AgAu2Cu9 (P-3m1)

This crystal was derived from AuCu3 (Pm-3m) by replacing 33.3% of the Au by Al in an ordered pattern, then replacing Al by Ag.

How was it computed?
Structure relaxed by r2SCAN in a DFT program. Relaxed separately: the hybrid HSE06, PBEsol and the machine-learned potential MACE-MPA-0.

Computing times, on virtual CPUs of a shared AMD EPYC server
Method | k-points | One run
r2SCAN | 8×8×6 | 98 s on 1 CPU
PBEsol | 8×8×6 | 66 s on 1 CPU
r2SCAN+SOC | 8×8×6 | 77 s on 4 CPUs
HSE06 | 8×8×6 | 52 s on 16 CPUs
MACE-MPA-0 | n/a | under 1 s on 1 CPU
One run is the wall time to compute the 12-atom cell from scratch, at fixed geometry with those k-points, plus any analysis of its bands, orbitals and charges, which differs between methods.

HSE06 tends to make a metal's bands too wide and its moments too large, so a GGA is often nearer to measurement. The density of states is a broadened average over interpolated bands, and can be 20% or more from the value at the Fermi level itself.

Where are the atoms?
The crystal is trigonal (P-3m1). Its primitive cell in extended XYZ format, in Å:
12
Lattice="3.7362 0 3.7362 0 3.7362 3.7362 -3.7225 -3.7225 3.7225" pbc="T T T"
Cu 0 1.868 1.868
Cu 0.002 1.867 5.605
Cu 0.012 -1.854 5.59
Cu 1.868 0 1.868
Cu 1.867 0.002 5.605
Cu -1.854 0.012 5.59
Cu -1.854 -1.854 3.725
Cu 1.868 1.868 3.736
Cu 1.867 1.867 7.47
Ag 0 0 0
Au 0.019 0.019 3.717
Au -0.005 -0.005 7.478

What is known of its stability?
At 0 K, r2SCAN finds no imaginary vibration at the zone centre.

What does the calculation predict?
Property | r2SCAN | HSE06 | PBEsol | MACE-MPA-0
Formation energy (eV/atom) | 0.005 | −0.028 | −0.003 | 0.005
Volume per atom (Å³) | 12.99 | 13.43 | 12.77 | 13.58
Bulk modulus (GPa) | n/a | n/a | 165 | 129
Density of states within 0.4 eV of E_F (states/eV per atom) | 0.26 | 0.21 | 0.27 | n/a
Shear modulus (GPa) | n/a | n/a | 55 | 45
Debye temperature from elasticity (K) | n/a | n/a | 311 | 286
Highest phonon at Γ (cm⁻¹) | 224 | n/a | 232 | 208

It has no band gap in r2SCAN. It has none in HSE06 either.